Relaxed structures: Cd2HgO3

In Cd2HgO3, every Cd atom was replaced by Mg, Ca, Cu or Zn. Each began in the structure of Cd2HgO3, and the atoms and the lattice relaxed within its symmetry.

Cd2HgO3 (R-3m), relaxed in r2SCAN+D3(BJ)-ATM (our DFT code):
{"group": "R-3m", "cell": {"a": 3.406, "c": 26.811}, "sites": [["Cd", "6c", 0, 0, 0.216], ["Hg", "3a", 0, 0, 0], ["O", "3b", 0, 0, 0.5], ["O", "6c", 0, 0, 0.0736]]}

Cd2HgO3 (R-3m), relaxed in LDA (CP2K):
{"group": "R-3m", "cell": {"a": 3.381, "c": 26.63}, "sites": [["Cd", "6c", 0, 0, 0.2162], ["Hg", "3a", 0, 0, 0], ["O", "3b", 0, 0, 0.5], ["O", "6c", 0, 0, 0.074]]}

Mg2HgO3 (R-3m), relaxed in PBEsol (our DFT code):
{"group": "R-3m", "cell": {"a": 3.111, "c": 25.308}, "sites": [["Hg", "3a", 0, 0, 0], ["Mg", "6c", 0, 0, 0.2146], ["O", "3b", 0, 0, 0.5], ["O", "6c", 0, 0, 0.0779]]}

Mg2HgO3 (R-3m), relaxed in r2SCAN+D3(BJ)-ATM (our DFT code):
{"group": "R-3m", "cell": {"a": 3.096, "c": 25.305}, "sites": [["Hg", "3a", 0, 0, 0], ["Mg", "6c", 0, 0, 0.2143], ["O", "3b", 0, 0, 0.5], ["O", "6c", 0, 0, 0.078]]}

Mg2HgO3 (R-3m), relaxed in HSE06 (our DFT code):
{"group": "R-3m", "cell": {"a": 3.116, "c": 25.28}, "sites": [["Hg", "3a", 0, 0, 0], ["Mg", "6c", 0, 0, 0.2143], ["O", "3b", 0, 0, 0.5], ["O", "6c", 0, 0, 0.0777]]}

Mg2HgO3 (R-3m), relaxed in LDA (CP2K):
{"group": "R-3m", "cell": {"a": 3.091, "c": 25.207}, "sites": [["Hg", "3a", 0, 0, 0], ["Mg", "6c", 0, 0, 0.2147], ["O", "3b", 0, 0, 0.5], ["O", "6c", 0, 0, 0.0781]]}

Ca2HgO3 (R-3m), relaxed in r2SCAN (our DFT code):
{"group": "R-3m", "cell": {"a": 3.491, "c": 27.059}, "sites": [["Ca", "6c", 0, 0, 0.2173], ["Hg", "3a", 0, 0, 0], ["O", "3b", 0, 0, 0.5], ["O", "6c", 0, 0, 0.0726]]}

Ca2HgO3 (R-3m), relaxed in PBEsol (our DFT code):
{"group": "R-3m", "cell": {"a": 3.474, "c": 26.88}, "sites": [["Ca", "6c", 0, 0, 0.2174], ["Hg", "3a", 0, 0, 0], ["O", "3b", 0, 0, 0.5], ["O", "6c", 0, 0, 0.0729]]}

Ca2HgO3 (R-3m), relaxed in r2SCAN+D3(BJ)-ATM (our DFT code):
{"group": "R-3m", "cell": {"a": 3.475, "c": 27.019}, "sites": [["Ca", "6c", 0, 0, 0.2173], ["Hg", "3a", 0, 0, 0], ["O", "3b", 0, 0, 0.5], ["O", "6c", 0, 0, 0.0726]]}

Ca2HgO3 (R-3m), relaxed in HSE06 (our DFT code):
{"group": "R-3m", "cell": {"a": 3.507, "c": 27.014}, "sites": [["Ca", "6c", 0, 0, 0.2174], ["Hg", "3a", 0, 0, 0], ["O", "3b", 0, 0, 0.5], ["O", "6c", 0, 0, 0.0724]]}

Ca2HgO3 (R-3m), relaxed in LDA (CP2K):
{"group": "R-3m", "cell": {"a": 3.437, "c": 26.767}, "sites": [["Ca", "6c", 0, 0, 0.2173], ["Hg", "3a", 0, 0, 0], ["O", "3b", 0, 0, 0.5], ["O", "6c", 0, 0, 0.0731]]}

Cu2HgO3 (R-3m), unstable to distortion according to a learned potential, relaxed in PBEsol (our DFT code):
{"group": "R-3m", "cell": {"a": 3.055, "c": 25.271}, "sites": [["Cu", "6c", 0, 0, 0.2135], ["Hg", "3a", 0, 0, 0], ["O", "3b", 0, 0, 0.5], ["O", "6c", 0, 0, 0.0817]]}

Cu2HgO3 (R-3m), unstable to distortion according to a learned potential, relaxed in r2SCAN+D3(BJ)-ATM (our DFT code):
{"group": "R-3m", "cell": {"a": 3.065, "c": 25.24}, "sites": [["Cu", "6c", 0, 0, 0.2133], ["Hg", "3a", 0, 0, 0], ["O", "3b", 0, 0, 0.5], ["O", "6c", 0, 0, 0.081]]}

Cu2HgO3 (R-3m), unstable to distortion according to a learned potential, relaxed in HSE06 (our DFT code):
{"group": "R-3m", "cell": {"a": 3.133, "c": 24.775}, "sites": [["Cu", "6c", 0, 0, 0.2126], ["Hg", "3a", 0, 0, 0], ["O", "3b", 0, 0, 0.5], ["O", "6c", 0, 0, 0.0804]]}

Cu2HgO3 (R-3m), unstable to distortion according to a learned potential, relaxed in LDA (CP2K):
{"group": "R-3m", "cell": {"a": 3.025, "c": 25.234}, "sites": [["Cu", "6c", 0, 0, 0.2134], ["Hg", "3a", 0, 0, 0], ["O", "3b", 0, 0, 0.5], ["O", "6c", 0, 0, 0.0819]]}

Zn2HgO3 (R-3m), relaxed in PBEsol (our DFT code):
{"group": "R-3m", "cell": {"a": 3.126, "c": 25.397}, "sites": [["Hg", "3a", 0, 0, 0], ["O", "3b", 0, 0, 0.5], ["O", "6c", 0, 0, 0.0783], ["Zn", "6c", 0, 0, 0.2143]]}

Zn2HgO3 (R-3m), relaxed in r2SCAN+D3(BJ)-ATM (our DFT code):
{"group": "R-3m", "cell": {"a": 3.121, "c": 25.443}, "sites": [["Hg", "3a", 0, 0, 0], ["O", "3b", 0, 0, 0.5], ["O", "6c", 0, 0, 0.0781], ["Zn", "6c", 0, 0, 0.2141]]}

Zn2HgO3 (R-3m), relaxed in HSE06 (our DFT code):
{"group": "R-3m", "cell": {"a": 3.152, "c": 25.405}, "sites": [["Hg", "3a", 0, 0, 0], ["O", "3b", 0, 0, 0.5], ["O", "6c", 0, 0, 0.0775], ["Zn", "6c", 0, 0, 0.2142]]}

Zn2HgO3 (R-3m), relaxed in LDA (CP2K):
{"group": "R-3m", "cell": {"a": 3.093, "c": 25.302}, "sites": [["Hg", "3a", 0, 0, 0], ["O", "3b", 0, 0, 0.5], ["O", "6c", 0, 0, 0.0787], ["Zn", "6c", 0, 0, 0.2142]]}

Ca2HgO3 (R-3m), held on the lattice of Cd2HgO3, relaxed in r2SCAN (our DFT code):
{"group": "R-3m", "cell": {"a": 3.42, "c": 26.829}, "sites": [["Ca", "6c", 0, 0, 0.2171], ["Hg", "3a", 0, 0, 0], ["O", "3b", 0, 0, 0.5], ["O", "6c", 0, 0, 0.0727]]}

Ca2HgO3 (R-3m), held on the lattice of Cd2HgO3, relaxed in PBEsol (our DFT code):
{"group": "R-3m", "cell": {"a": 3.41, "c": 26.691}, "sites": [["Ca", "6c", 0, 0, 0.2172], ["Hg", "3a", 0, 0, 0], ["O", "3b", 0, 0, 0.5], ["O", "6c", 0, 0, 0.0729]]}

Ca2HgO3 (R-3m), held on the lattice of Cd2HgO3, relaxed in r2SCAN+D3(BJ)-ATM (our DFT code):
{"group": "R-3m", "cell": {"a": 3.406, "c": 26.811}, "sites": [["Ca", "6c", 0, 0, 0.2171], ["Hg", "3a", 0, 0, 0], ["O", "3b", 0, 0, 0.5], ["O", "6c", 0, 0, 0.0727]]}

Ca2HgO3 (R-3m), held on the lattice of Cd2HgO3, relaxed in HSE06 (our DFT code):
{"group": "R-3m", "cell": {"a": 3.437, "c": 26.727}, "sites": [["Ca", "6c", 0, 0, 0.2171], ["Hg", "3a", 0, 0, 0], ["O", "3b", 0, 0, 0.5], ["O", "6c", 0, 0, 0.0726]]}

Ca2HgO3 (R-3m), held on the lattice of Cd2HgO3, relaxed in LDA (CP2K):
{"group": "R-3m", "cell": {"a": 3.381, "c": 26.63}, "sites": [["Ca", "6c", 0, 0, 0.2172], ["Hg", "3a", 0, 0, 0], ["O", "3b", 0, 0, 0.5], ["O", "6c", 0, 0, 0.0731]]}
